Computed properties of Zr6Ti4ZnAg (I4/mmm)

This crystal was derived from Zr3Ti2Ag (P4/mmm) by replacing 50% of the Ag by Cu in an ordered pattern, then replacing Cu by Zn.

r2SCAN: meta-GGA DFT, gave the structure
HISS: hybrid DFT, relaxed for itself
PBEsol: plane-wave DFT, relaxed for itself

Computing times, on virtual CPUs of a shared AMD EPYC server
Method | k-points | One run
r2SCAN | 7×7×7 | 1.7 min on 1 CPU
PBEsol | 7×7×7 | 64 s on 1 CPU
r2SCAN+rVV10 | 7×7×7 | 74 s on 1 CPU
HISS | 7×7×7 | 57 s on 16 CPUs
One run is the wall time to compute the 12-atom cell from scratch, at fixed geometry with those k-points, plus any analysis of its bands, orbitals and charges, which differs between methods.

HISS tends to make a metal's bands too wide and its moments too large, so a GGA is often nearer to measurement. HISS is a doubly range-separated hybrid on PBE, with exact exchange only at middle range. The density of states is a broadened average over interpolated bands, and can be 20% or more from the value at the Fermi level itself.

The crystal is tetragonal (I4/mmm). Its primitive cell in extended XYZ format, in Å:
12
Lattice="-3.0825 3.0825 0 -3.0825 -3.0825 0 3.0825 0 12.6373" pbc="T T T"
Ti -1.541 -1.541 2.157
Ti -1.541 1.541 2.171
Ti -1.541 -1.541 10.48
Ti -1.541 1.541 10.467
Zr 0 0 0
Zr -3.082 0 0
Zr 0 0 4.234
Zr -3.082 0 4.234
Zr 0 0 8.403
Zr -3.082 0 8.403
Zn -1.541 -1.541 6.319
Ag -1.541 1.541 6.319

At 0 K, r2SCAN finds no imaginary vibration at the zone centre, though the machine-learned potential PET-MAD-S 1.6 finds it unstable, with imaginary vibration in a supercell of 48 atoms (down to 51i cm⁻¹).

Property | r2SCAN | HISS | PBEsol
Formation energy (eV/atom) | −0.018 | n/a | −0.036
Volume per atom (Å³) | 20.01 | 20.21 | 19.23
Bulk modulus (GPa) | n/a | n/a | 105
Density of states within 0.4 eV of E_F (states/eV per atom) | 1.10 | 0.79 | 1.14
Highest phonon at Γ (cm⁻¹) | 226 | n/a | 230

It has no band gap in r2SCAN, and the states at the Fermi level are mainly Zr d and Ti d. It has none in HISS either.